Pd2MgZnGa8 (Fmmm)

This crystal was derived from PdZnGa4 (Pmmm; itself made from CuGa2 by substitution) by replacing 50% of the Zn by Mg in an ordered pattern.

The geometry is from PBE (VASP, 450 eV cutoff) under symmetry constraints. Values from the machine-learned potential PET-OMAD-S follow a separate relaxation.

Computing times, on virtual CPUs of a shared server
Method | k-points | One run
PBE (VASP) | 6×6×6 | 2.5 min on 6 CPUs
PET-OMAD-S | n/a | under 1 s on 1 CPU
One run is the wall time to compute the 12-atom cell from scratch, at fixed geometry with those k-points, plus any analysis of its bands, orbitals and charges, which differs between methods.

The density of states is a broadened average over interpolated bands, and can be 20% or more from the value at the Fermi level itself.

Property | PBE | PET-OMAD-S
Formation energy (eV/atom) | −0.229 | −0.251
Volume per atom (Å³) | 17.72 | 16.75
Bulk modulus (GPa) | n/a | 77
Density of states within 0.4 eV of E_F (states/eV per atom) | 0.33 | n/a

It has no band gap in PBE, and the states at the Fermi level are mainly Ga p and Pd d.

At 0 K, PET-OMAD-S finds no imaginary vibration at the zone centre.

The crystal is orthorhombic, Fmmm (No. 69), with a = 6.150 Å, b = 11.387 Å, c = 12.147 Å. Its sites are Mg 4a (0, 0, 0); Zn 4b (0, 0, 1/2); Ga 32p (0.256, 0.1288, 0.1460); Pd 8h (0, 0.2446, 0).